Orthorhombic Al2SbAs from first principles

This crystal was derived from InSb (Cmc21) by replacing In by Al, then making a 2 + 2 superlattice of Sb and As (11-20) planes.

How was it computed?
GPAW relaxed the cell in PBE, with GPAW's PBE PAW data sets, plane waves to 550 eV, Gaussian smearing of 0.02 eV. That geometry also served for the hybrid HSE06 (VASP). A copy was also relaxed with the machine-learned potential PET-OMat-S and PBE+D3(BJ) (VASP).

Computing times, on virtual CPUs of a shared server
Method | k-points | One run
PBE (GPAW) | 4×4×3 | 3.8 min on 4 CPUs
PBE+D3(BJ) (VASP) | 4×4×3 | not given
HSE06 (VASP) | 2×2×2 | not given
PET-OMat-S | n/a | under 1 s on 1 CPU
One run is the wall time to compute the 16-atom cell from scratch, at fixed geometry with those k-points, plus any analysis of its bands, orbitals and charges, which differs between methods.

Where are the atoms?
Orthorhombic, Pca21 (No. 29), with a = 7.280 Å, b = 8.449 Å, c = 6.921 Å
Al 4a (0.907, 0.112, 0.000), 4a (0.431, 0.359, 0.025)
As 4a (0.588, 0.114, 0.136)
Sb 4a (0.080, 0.367, 0.139)

What is known of its stability?
At 0 K, PET-OMat-S finds no imaginary vibration in a supercell of 32 atoms.

What does the calculation predict?
Property | Method and value
Band gap (eV) | PBE gives 1.22, HSE06 gives 1.91, PBE+D3(BJ) gives 1.28
Formation energy (eV/atom) | PBE gives −0.308, PET-OMat-S gives −0.296, PBE+D3(BJ) gives −0.223
Volume per atom (Å³) | PBE gives 26.60, PET-OMat-S gives 26.64, PBE+D3(BJ) gives 25.74
Bulk modulus (GPa) | PET-OMat-S gives 57
Harmonic-mean electron mass (m_e) | PBE gives 0.170
Harmonic-mean hole mass (m_e) | PBE gives 0.23, PBE+D3(BJ) gives 0.25

In PBE the gap is direct in this ordered cell; the valence edge is mainly Sb p and As p.